Computed properties of Tl2CdTiTe4 (I-42m)

This crystal was derived from Tl2CdGeTe4 (I-42m) by replacing Ge by Ti.

Method
The geometry is from PBE (VASP, 500 eV cutoff) under symmetry constraints. Single-point runs followed with GLLB-SC (GPAW) and all-electron revPBE (FLEUR). Values from the machine-learned potential PET-MAD-S 1.6 follow a separate relaxation.

Computing times, on virtual CPUs of a shared server
Method | k-points | One run
PBE (VASP) | 5×5×5 | not given
revPBE (FLEUR) | 5×5×5 | 11 min on 4 CPUs
GLLB-SC (GPAW) | 5×5×5 | not given
PET-MAD-S 1.6 | n/a | under 1 s on 1 CPU
One run is the wall time to compute the 8-atom cell from scratch, at fixed geometry with those k-points, plus any analysis of its bands, orbitals and charges, which differs between methods.

Spin-orbit coupling is left out of the properties listed below, though the crystal holds Te and Tl. In PBE, the valence edge lies off the points of symmetry and was only roughly located, which at times puts the hole mass 10% or more off.

Structure
data_Tl2CdTiTe4
_symmetry_space_group_name_H-M 'I-42m'
_symmetry_Int_Tables_number 121
_cell_length_a 8.791
_cell_length_b 8.791
_cell_length_c 6.95
_cell_angle_alpha 90
_cell_angle_beta 90
_cell_angle_gamma 90
loop_
_atom_site_label
_atom_site_fract_x
_atom_site_fract_y
_atom_site_fract_z
Ti1 0 0 0
Cd1 0 0 0.5
Te1 0.173 0.173 0.2214
Tl1 0 0.5 0

Properties
Property | Method and value
Band gap (eV) | PBE gives 1.01, GLLB-SC gives 1.89, revPBE gives 1.05
Formation energy (eV/atom) | PBE gives −0.441, PET-MAD-S 1.6 gives −0.584
Volume per atom (Å³) | PBE gives 33.57, PET-MAD-S 1.6 gives 32.77
Bulk modulus (GPa) | PET-MAD-S 1.6 gives 23
Harmonic-mean electron mass (m_e) | GLLB-SC gives 0.354
Harmonic-mean hole mass (m_e) | PBE gives 0.60, GLLB-SC gives 0.76, revPBE gives 0.66
Highest TO phonon at Γ (cm⁻¹) | PBE gives 265, PET-MAD-S 1.6 gives 266

In PBE the gap is indirect; the valence edge is mainly Te p; the conduction edge is mainly Tl p.

Stability
At 0 K, PBE finds a vibration that is very soft or unstable.